Relaxed structures: Fe3Pt2

The outermost plane of Fe on both faces of a (001) film of Fe3Pt2 was replaced by Mn, Co or Ru. The film has 5 atoms in its cell. They relaxed, at the in-plane lattice that an earlier step gave it.

A (001) film of Fe3Pt2, about 9 Å thick ({100} on the underlying cubic axes), spin-polarized, relaxed in PBEsol (GPAW):
5
Lattice="2.6613 0 0 0 2.6613 0 0 0 20.484" pbc="T T F"
Fe 1.331 1.331 6.505
Pt 0 0 8.347
Fe 1.331 1.331 10.242
Pt 0 0 12.137
Fe 1.331 1.331 13.979

A (001) film of Fe3Pt2, about 9 Å thick ({100} on the underlying cubic axes), spin-polarized, relaxed in r2SCAN (VASP):
5
Lattice="2.6613 0 0 0 2.6613 0 0 0 20.484" pbc="T T F"
Fe 1.331 1.331 6.454
Pt 0 0 8.325
Fe 1.331 1.331 10.242
Pt 0 0 12.159
Fe 1.331 1.331 14.03

A (001) film of Fe3Pt2, about 9 Å thick ({100} on the underlying cubic axes), with Mn for the outermost Fe, spin-polarized, relaxed in PBEsol (GPAW):
5
Lattice="2.6613 0 0 0 2.6613 0 0 0 20.4254" pbc="T T F"
Mn 1.331 1.331 6.417
Pt 0 0 8.319
Fe 1.331 1.331 10.213
Pt 0 0 12.107
Mn 1.331 1.331 14.008

A (001) film of Fe3Pt2, about 9 Å thick ({100} on the underlying cubic axes), with Mn for the outermost Fe, spin-polarized, relaxed in r2SCAN (VASP):
5
Lattice="2.6613 0 0 0 2.6613 0 0 0 20.4254" pbc="T T F"
Mn 1.331 1.331 6.353
Pt 0 0 8.285
Fe 1.331 1.331 10.213
Pt 0 0 12.14
Mn 1.331 1.331 14.073

A (001) film of Fe3Pt2, about 9 Å thick ({100} on the underlying cubic axes), with Co for the outermost Fe, spin-polarized, relaxed in PBEsol (GPAW):
5
Lattice="2.6613 0 0 0 2.6613 0 0 0 20.4254" pbc="T T F"
Co 1.331 1.331 6.529
Pt 0 0 8.306
Fe 1.331 1.331 10.213
Pt 0 0 12.12
Co 1.331 1.331 13.897

A (001) film of Fe3Pt2, about 9 Å thick ({100} on the underlying cubic axes), with Co for the outermost Fe, spin-polarized, relaxed in r2SCAN (VASP):
5
Lattice="2.6613 0 0 0 2.6613 0 0 0 20.4254" pbc="T T F"
Co 1.331 1.331 6.468
Pt 0 0 8.291
Fe 1.331 1.331 10.213
Pt 0 0 12.135
Co 1.331 1.331 13.957

A (001) film of Fe3Pt2, about 9 Å thick ({100} on the underlying cubic axes), with Ru for the outermost Fe, spin-polarized, relaxed in PBEsol (GPAW):
5
Lattice="2.6613 0 0 0 2.6613 0 0 0 20.4254" pbc="T T F"
Ru 1.331 1.331 6.369
Pt 0 0 8.316
Fe 1.331 1.331 10.213
Pt 0 0 12.11
Ru 1.331 1.331 14.056

A (001) film of Fe3Pt2, about 9 Å thick ({100} on the underlying cubic axes), with Ru for the outermost Fe, spin-polarized, relaxed in r2SCAN (VASP) (doubtful):
5
Lattice="2.6613 0 0 0 2.6613 0 0 0 20.4254" pbc="T T F"
Ru 1.331 1.331 6.243
Pt 0 0 8.286
Fe 1.331 1.331 10.213
Pt 0 0 12.139
Ru 1.331 1.331 14.183
